Crystal record: NaMnSb4 (Pnma)

The starting structure is that of KGaSb4 (Pnma), with Ga replaced by Mn, and K replaced by Na.

VASP relaxed the atoms and the lattice in PBE, with PBE PAW potentials (Na_pv, Mn_pv, Sb), a 520 eV cutoff, Gaussian smearing of 0.1 eV and 3×7×2 k-points along the computed cell's own vectors. The spins are collinear and spin–orbit coupling is left out, so no moment has an orbital part. An atom's moment is the part within a sphere round it, so the atoms' moments needn't add up to the cell's. In a test, such moments on V to Ni lay typically 0.2 to 0.4 μB from measured ordered moments. In a test, a search of spin orders like the one below ended with antiparallel spins for three in four known antiferromagnets, and with parallel ones for seven in eight ferromagnets.

Computing times, on virtual CPUs of a shared Intel Xeon server
Method | k-points | Work | Runs | Total CPU time
PBE (VASP) | 3×7×2 | 1 cell of 24 atoms, relaxed | 5 | 4.3 h
A total includes any relaxation, mostly from another method's geometry, and further runs for band edges, spin states, other properties or references, whose cells and meshes can differ.

The atoms moved far, or the cell changed much in shape, as it relaxed. So its bonds may not be those of the starting structure. The PBE formation energy is against the pure elements, each relaxed by the same method, and has no fitted corrections. In a test on known compounds, such values lay typically 0.05 eV per atom from measured enthalpies, and over 0.18 in one case of ten. It doesn't show whether the crystal is stable against other compounds.

The crystal is orthorhombic (Pnma). Its 24-atom cell in fractional coordinates:
a, b, c = 10.308, 4.095, 16.006 Å; α, β, γ = 90°, 90°, 90°
Na 0.6429 0.75 0.9132
Na 0.3571 0.25 0.0868
Na 0.1429 0.75 0.5868
Na 0.8571 0.25 0.4132
Mn 0.8398 0.75 0.0751
Mn 0.1602 0.25 0.9249
Mn 0.3398 0.75 0.4249
Mn 0.6602 0.25 0.5751
Sb 0.3252 0.75 0.9041
Sb 0.6748 0.25 0.0959
Sb 0.8252 0.75 0.5959
Sb 0.1748 0.25 0.4041
Sb 0.8905 0.75 0.2398
Sb 0.1095 0.25 0.7602
Sb 0.3905 0.75 0.2602
Sb 0.6095 0.25 0.7398
Sb 0.1005 0.75 0.0395
Sb 0.8995 0.25 0.9605
Sb 0.6005 0.75 0.4605
Sb 0.3995 0.25 0.5395
Sb 0.4122 0.75 0.7288
Sb 0.5878 0.25 0.2712
Sb 0.9122 0.75 0.7712
Sb 0.0878 0.25 0.2288

Spin moments in μB, in the same order of atoms:
PBE: 0.00 0.00 0.00 0.00 3.08 3.08 3.08 3.08 −0.10 −0.10 −0.10 −0.10 −0.06 −0.06 −0.06 −0.06 −0.10 −0.10 −0.10 −0.10 0.02 0.02 0.02 0.02

Net spin moment of the 24-atom cell: PBE gives 11.31 μB
Formation energy: PBE gives −0.036 eV/atom
Volume: PBE gives 28.15 Å³ per atom

In PBE the state given has parallel spins, and no gap or one of under 0.1 eV. Its spins started with sizes of 4 μB on Mn. The crystal was first relaxed from a start with parallel spins, and two other patterns of signs were then tried at that geometry. The first state is the one given. The nearest other had antiparallel spins that cancel, and lay 25 meV per atom of Mn above it. An order that wasn't tried may lie lower. The relaxation kept the symmetry of the atoms and their starting spins. Any distortions of under 0.02 Å were then averaged out.